Relaxed structures: Ca3In2As4

Films of Ca3In2As4 with (001) faces were cut to different thicknesses. Each has the bulk's composition, and bare surfaces. Indices refer to the conventional cell of the ordered crystal (Pnnm). The in-plane lattice was held at the bulk's, and all atoms relaxed.

The (001) surface of Ca3In2As4 (Pnnm), 4.3 Å film, relaxed in PBEsol (GPAW):
18
Lattice="6.5161 0 0 0 16.0295 0 0 0 15.1629" pbc="T T F"
As 1.687 6.817 5.965
As 4.829 9.213 5.965
In 5.641 6.773 6.483
In 0.875 9.256 6.483
As 1.469 2.538 6.623
As 5.047 13.491 6.623
Ca 0 0 7.039
Ca 4.526 3.095 7.022
Ca 1.99 12.935 7.022
Ca 1.268 4.92 8.141
Ca 3.258 8.015 8.124
Ca 5.248 11.109 8.141
As 4.727 5.477 8.54
As 1.789 10.553 8.54
In 2.383 1.241 8.679
In 4.133 14.788 8.679
As 4.945 1.198 9.197
As 1.571 14.831 9.197

The (001) surface of Ca3In2As4 (Pnnm), 6.5 Å film, relaxed in PBEsol (GPAW):
27
Lattice="6.5161 0 0 0 16.0295 0 0 0 17.3258" pbc="T T F"
As 1.736 6.804 6.28
As 4.781 9.225 6.28
As 1.39 2.656 6.423
As 5.126 13.373 6.423
Ca 0 0 6.571
In 5.652 6.763 6.642
In 0.864 9.266 6.642
Ca 4.332 3.221 6.654
Ca 2.184 12.808 6.654
As 4.888 1.215 8.663
In 2.15 1.469 8.663
Ca 1.213 4.763 8.663
As 4.527 5.349 8.663
Ca 3.258 8.015 8.663
As 1.989 10.681 8.663
Ca 5.303 11.267 8.663
In 4.366 14.561 8.663
As 1.629 14.815 8.663
Ca 4.332 3.221 10.672
In 5.652 6.763 10.684
In 0.864 9.266 10.684
Ca 2.184 12.808 10.672
Ca 0 0 10.754
As 1.39 2.656 10.903
As 5.126 13.373 10.903
As 1.736 6.804 11.046
As 4.781 9.225 11.046

The (001) surface of Ca3In2As4 (Pnnm), 8.7 Å film, relaxed in PBEsol (GPAW):
36
Lattice="6.5161 0 0 0 16.0295 0 0 0 19.4887" pbc="T T F"
As 1.733 6.849 6.217
As 4.783 9.181 6.217
As 1.49 2.623 6.47
As 5.026 13.407 6.47
Ca 0 0 6.688
In 5.695 6.77 6.701
In 0.821 9.259 6.701
Ca 4.48 3.136 6.754
Ca 2.036 12.893 6.754
Ca 1.367 4.831 8.494
Ca 3.258 8.015 8.52
Ca 5.149 11.198 8.494
As 4.653 5.275 8.629
As 1.863 10.754 8.629
In 2.274 1.402 8.658
In 4.242 14.627 8.658
As 4.945 1.186 8.777
As 1.571 14.844 8.777
As 1.687 6.829 10.712
As 4.829 9.201 10.712
In 5.532 6.612 10.831
In 0.984 9.417 10.831
As 1.395 2.74 10.86
As 5.121 13.29 10.86
Ca 0 0 10.968
Ca 4.625 3.183 10.994
Ca 1.891 12.846 10.994
Ca 1.222 4.878 12.735
Ca 5.294 11.151 12.735
In 2.437 1.245 12.788
Ca 3.258 8.015 12.801
In 4.079 14.785 12.788
As 4.748 5.392 13.019
As 1.768 10.637 13.019
As 4.991 1.166 13.272
As 1.525 14.864 13.272
